Relaxed structures: Sc2Pt2In

Films of Sc2Pt2In were cut with (100) or (101) faces. Each has the bulk's composition, and bare surfaces. Indices refer to the conventional cell of the ordered crystal (P4/mbm). The in-plane lattice was held at the bulk's, and all atoms relaxed.

Sc2Pt2In (P4/mbm), relaxed in PBEsol:
{"group": "P4/mbm", "cell": {"a": 7.518, "c": 3.29}, "sites": [["In", "2b", 0, 0, 0.5], ["Pt", "4h", 0.132, 0.368, 0.5], ["Sc", "4g", 0.1657, 0.6657, 0]]}

The (100) surface of Sc2Pt2In (P4/mbm), 11.3 Å film, relaxed in r2SCAN:
15
Lattice="7.5479 0 0 0 3.3418 0 0 0 23.0094" pbc="T T F"
Sc 4.76 0 6.653
Pt 2.668 1.671 6.845
In 7.514 1.671 7.66
Pt 4.839 1.671 8.716
Sc 2.577 0 9.037
Sc 6.246 0 10.358
Pt 0.945 1.671 10.423
In 3.774 1.671 11.505
Pt 6.603 1.671 12.586
Sc 1.302 0 12.651
Sc 4.971 0 13.973
Pt 2.709 1.671 14.293
In 0.034 1.671 15.35
Pt 4.88 1.671 16.164
Sc 2.788 0 16.356

The (100) surface of Sc2Pt2In (P4/mbm), 11.3 Å film, relaxed in PBEsol:
15
Lattice="7.5181 0 0 0 3.2897 0 0 0 23.0094" pbc="T T F"
Sc 4.735 0 6.642
Pt 2.645 1.645 6.869
In 7.488 1.645 7.699
Pt 4.814 1.645 8.707
Sc 2.577 0 9.053
Sc 6.214 0 10.357
Pt 0.941 1.645 10.44
In 3.759 1.645 11.505
Pt 6.578 1.645 12.57
Sc 1.304 0 12.652
Sc 4.941 0 13.956
Pt 2.704 1.645 14.303
In 0.03 1.645 15.31
Pt 4.873 1.645 16.141
Sc 2.783 0 16.368

The (101) surface of Sc2Pt2In (P4/mbm), 12.1 Å film, relaxed in r2SCAN:
40
Lattice="7.5479 0 0 0 8.2545 0 0 0 24.5471" pbc="T T F"
Sc 6.328 2.273 6.584
Pt 2.676 6.963 6.663
In 0.007 7.712 6.994
Pt 4.876 0.309 7.309
Sc 1.398 4.831 7.59
Pt 1.009 1.992 7.969
Sc 4.899 5.861 7.973
In 3.741 2.818 8.388
Pt 6.523 3.862 8.629
Sc 2.554 8.121 8.96
Sc 6.244 1.118 9.511
Pt 2.795 5.332 9.712
In 7.532 6.31 9.977
Pt 4.787 7.213 10.357
Sc 1.139 3.286 10.466
Sc 5.112 4.454 11.003
Pt 0.985 0.581 11.071
In 3.77 1.499 11.476
Pt 6.557 2.373 12.025
Sc 2.548 6.803 12.041
Pt 2.783 4.04 12.522
Sc 6.322 7.864 12.506
In 7.544 4.913 13.072
Sc 1.339 1.958 13.544
Pt 4.759 5.832 13.476
Sc 4.913 3.126 14.081
Pt 1.013 7.454 14.19
In 3.758 0.102 14.57
Pt 6.569 1.081 14.835
Sc 2.47 5.294 15.036
Sc 6.328 6.546 15.587
Pt 2.749 2.55 15.919
In 7.515 3.594 16.159
Sc 1.125 0.551 16.574
Pt 4.783 4.42 16.578
Sc 5.172 1.582 16.957
Pt 1.102 6.103 17.238
In 3.781 6.955 17.553
Pt 6.45 7.704 17.884
Sc 2.554 4.139 17.963

The (101) surface of Sc2Pt2In (P4/mbm), 12.1 Å film, relaxed in PBEsol:
40
Lattice="7.5181 0 0 0 8.2063 0 0 0 24.5471" pbc="T T F"
Sc 6.294 2.235 6.637
Pt 2.664 6.913 6.732
In 0.004 7.646 7.083
Pt 4.85 0.282 7.383
Sc 1.391 4.777 7.63
Pt 1 1.967 8.023
Sc 4.876 5.804 8.004
In 3.725 2.787 8.444
Pt 6.501 3.82 8.668
Sc 2.548 8.07 9.007
Sc 6.219 1.111 9.552
Pt 2.787 5.294 9.735
In 7.508 6.258 10.01
Pt 4.768 7.159 10.372
Sc 1.128 3.262 10.487
Sc 5.104 4.42 11.01
Pt 0.978 0.577 11.094
In 3.76 1.486 11.495
Pt 6.536 2.348 12.047
Sc 2.539 6.77 12.045
Pt 2.777 4.027 12.5
Sc 6.298 7.812 12.502
In 0.001 4.889 13.053
Sc 1.345 1.955 13.537
Pt 4.737 5.798 13.453
Sc 4.887 3.113 14.06
Pt 1.009 7.423 14.175
In 3.749 0.117 14.537
Pt 6.546 1.081 14.812
Sc 2.46 5.264 14.995
Sc 6.307 6.511 15.54
Pt 2.742 2.555 15.879
In 7.484 3.588 16.103
Sc 1.117 0.571 16.543
Pt 4.759 4.408 16.524
Sc 5.15 1.598 16.917
Pt 1.091 6.093 17.164
In 3.763 6.936 17.464
Pt 6.423 7.668 17.815
Sc 2.535 4.14 17.91
